Relaxed structures: HfZrCrN3

In HfZrCrN3, every Cr atom was replaced by Al, V or Mo. Each began in the structure of HfZrCrN3, and the atoms and the lattice relaxed within its symmetry.

HfZrCrN3 (P3m1), spin-polarized, relaxed in r2SCAN (VASP):
{"group": "P3m1", "cell": {"a": 3.155, "c": 7.537}, "sites": [["Cr", "1c", "2/3", "1/3", 0.1686], ["Hf", "1b", "1/3", "2/3", 0.8426], ["N", "1a", 0, 0, 0.0118], ["N", "1b", "1/3", "2/3", 0.3087], ["N", "1c", "2/3", "1/3", 0.6763], ["Zr", "1a", 0, 0, 0.492]]}

HfZrAlN3 (P3m1), relaxed in PBEsol (Quantum ESPRESSO):
{"group": "P3m1", "cell": {"a": 3.093, "c": 7.702}, "sites": [["Al", "1b", "1/3", "2/3", 0.8314], ["Hf", "1c", "2/3", "1/3", 0.1647], ["N", "1a", 0, 0, 0.9845], ["N", "1b", "1/3", "2/3", 0.3243], ["N", "1c", "2/3", "1/3", 0.6948], ["Zr", "1a", 0, 0, 0.5003]]}

HfZrVN3 (P3m1), relaxed in r2SCAN (VASP) (doubtful):
{"group": "P3m1", "cell": {"a": 3.16, "c": 7.497}, "sites": [["Hf", "1c", "2/3", "1/3", 0.1514], ["N", "1a", 0, 0, 0.992], ["N", "1b", "1/3", "2/3", 0.326], ["N", "1c", "2/3", "1/3", 0.6857], ["V", "1b", "1/3", "2/3", 0.8289], ["Zr", "1a", 0, 0, 0.5159]]}

HfZrMoN3 (P3m1), unstable to distortion according to a learned potential, relaxed in r2SCAN (VASP):
{"group": "P3m1", "cell": {"a": 3.197, "c": 7.614}, "sites": [["Hf", "1b", "1/3", "2/3", 0.8445], ["Mo", "1c", "2/3", "1/3", 0.1696], ["N", "1a", 0, 0, 0.9982], ["N", "1b", "1/3", "2/3", 0.3247], ["N", "1c", "2/3", "1/3", 0.6729], ["Zr", "1a", 0, 0, 0.4902]]}

HfZrMoN3 (P3m1), unstable to distortion according to a learned potential, relaxed in PBEsol (Quantum ESPRESSO):
{"group": "P3m1", "cell": {"a": 3.169, "c": 7.574}, "sites": [["Hf", "1b", "1/3", "2/3", 0.8432], ["Mo", "1c", "2/3", "1/3", 0.1687], ["N", "1a", 0, 0, 0.0031], ["N", "1b", "1/3", "2/3", 0.3224], ["N", "1c", "2/3", "1/3", 0.6717], ["Zr", "1a", 0, 0, 0.491]]}

HfZrAlN3 (P3m1), held on the lattice of HfZrCrN3, relaxed in r2SCAN (VASP):
{"group": "P3m1", "cell": {"a": 3.155, "c": 7.537}, "sites": [["Al", "1b", "1/3", "2/3", 0.8316], ["Hf", "1c", "2/3", "1/3", 0.165], ["N", "1a", 0, 0, 0.9852], ["N", "1b", "1/3", "2/3", 0.322], ["N", "1c", "2/3", "1/3", 0.6965], ["Zr", "1a", 0, 0, 0.4997]]}

HfZrAlN3 (P3m1), held on the lattice of HfZrCrN3, relaxed in PBEsol (Quantum ESPRESSO):
{"group": "P3m1", "cell": {"a": 3.151, "c": 7.31}, "sites": [["Al", "1b", "1/3", "2/3", 0.832], ["Hf", "1c", "2/3", "1/3", 0.165], ["N", "1a", 0, 0, 0.9827], ["N", "1b", "1/3", "2/3", 0.3263], ["N", "1c", "2/3", "1/3", 0.6932], ["Zr", "1a", 0, 0, 0.5007]]}
